Trigonal NbPC from first principles

NbPC was built from CrBC (R-3m; itself made from MoB2 by substitution) by replacing B by P, then replacing Cr by Nb.

How was it computed?
The geometry is from rev-vdW-DF2 (VASP, 520 eV cutoff) under symmetry constraints. Single-point runs followed with r2SCAN (VASP).

Computing times, on virtual CPUs of a shared server
Method | k-points | One run
rev-vdW-DF2 (VASP) | 16×16×16 | 2.1 min on 6 CPUs
r2SCAN (VASP) | 16×16×16 | 2.1 min on 12 CPUs
One run is the wall time to compute the 6-atom cell from scratch, at fixed geometry with those k-points, plus any analysis of its bands, orbitals and charges, which differs between methods.

A machine-learned potential finds that this structure, once disturbed, distorts and gains at least 393 meV per atom. The density of states is a broadened average over interpolated bands, and can be 20% or more from the value at the Fermi level itself. The formation energy's elemental references include diamond-cubic C and orthorhombic P.

Where are the atoms?
The crystal is trigonal (R-3m). Its primitive cell in extended XYZ format, in Å:
6
Lattice="1.3829 2.3953 0 -1.3829 2.3953 0 0 -1.5968 11.8485" pbc="T T T"
P 0 3.194 4.303
P 0 0 7.546
C 0 0 11.611
C 0 3.194 0.237
Nb 0 3.194 9.613
Nb 0 0 2.235

What is known of its stability?
In rev-vdW-DF2 it is unstable against its elements.

What does the calculation predict?
Property | rev-vdW-DF2 | r2SCAN
Formation energy (eV/atom) | 0.448 | n/a
Volume per atom (Å³) | 13.08 | n/a
Density of states at E_F (states/eV per atom) | 0.51 | 0.44

It has no band gap in rev-vdW-DF2, and the states at the Fermi level are mainly Nb d.